Tetragonal Ba3Mn4Ge16 from first principles

The starting structure is that of Ba3Rh4Ge16 (I4/mmm), with Rh replaced by Mn.

VASP relaxed the atoms and the lattice in PBE, with PBE PAW potentials (Mn_pv, Ge_d, Ba_sv_GW), a 520 eV cutoff, Gaussian smearing of 0.1 eV and 4×4×4 k-points along the computed cell's own vectors. The spins are collinear and spin–orbit coupling is left out, so no moment has an orbital part. An atom's moment is the part within a sphere round it, so the atoms' moments needn't add up to the cell's. In a test, such moments on V to Ni lay typically 0.2 to 0.4 μB from measured ordered moments. In a test, a search of spin orders like the one below ended with antiparallel spins for three in four known antiferromagnets, and with parallel ones for seven in eight ferromagnets.

Computing times, on virtual CPUs of a shared Intel Xeon server
Method | k-points | Work | Runs | Total CPU time
PBE (VASP) | 4×4×4 | 1 cell of 23 atoms, relaxed | 6 | 10 h
A total includes any relaxation, mostly from another method's geometry, and further runs for band edges, spin states, other properties or references, whose cells and meshes can differ.

The PBE formation energy is against the pure elements, each relaxed by the same method, and has no fitted corrections. In a test on known compounds, such values lay typically 0.05 eV per atom from measured enthalpies, and over 0.18 in one case of ten. It doesn't show whether the crystal is stable against other compounds.

The crystal is tetragonal, I4/mmm (No. 139), with a = 6.699 Å, c = 21.631 Å. These and the sites are of the conventional cell, and the computed one has 23 atoms.

Element | Site | Position | Spin moment in PBE (μB)
Mn | 8g | 0, 1/2, 0.0862 | 2.31
Ge | 16m | 0.2401, 0.2401, 0.1245 | −0.06
Ge | 8j | 0.2302, 1/2, 0 | −0.05
Ge | 4e | 0, 0, 0.1986 | −0.01
Ge | 4e | 0, 0, 0.3157 | 0.03
Ba | 4d | 0, 1/2, 1/4 | 0.00
Ba | 2a | 0, 0, 0 | −0.02

Property | Method and value
Net spin moment of the 23-atom cell | PBE gives 8.48 μB
Formation energy | PBE gives −0.136 eV/atom
Volume | PBE gives 21.10 Å³ per atom

In PBE the state given has parallel spins, and no gap or one of under 0.1 eV. Its spins started with sizes of 4 μB on Mn. The crystal was first relaxed from a start with parallel spins, and two other patterns of signs were then tried at that geometry. The first state is the one given. The nearest other had antiparallel spins that cancel, and lay 37 meV per atom of Mn above it. An order that wasn't tried may lie lower. The relaxation kept the symmetry of the atoms and their starting spins. Any distortions of under 0.02 Å were then averaged out.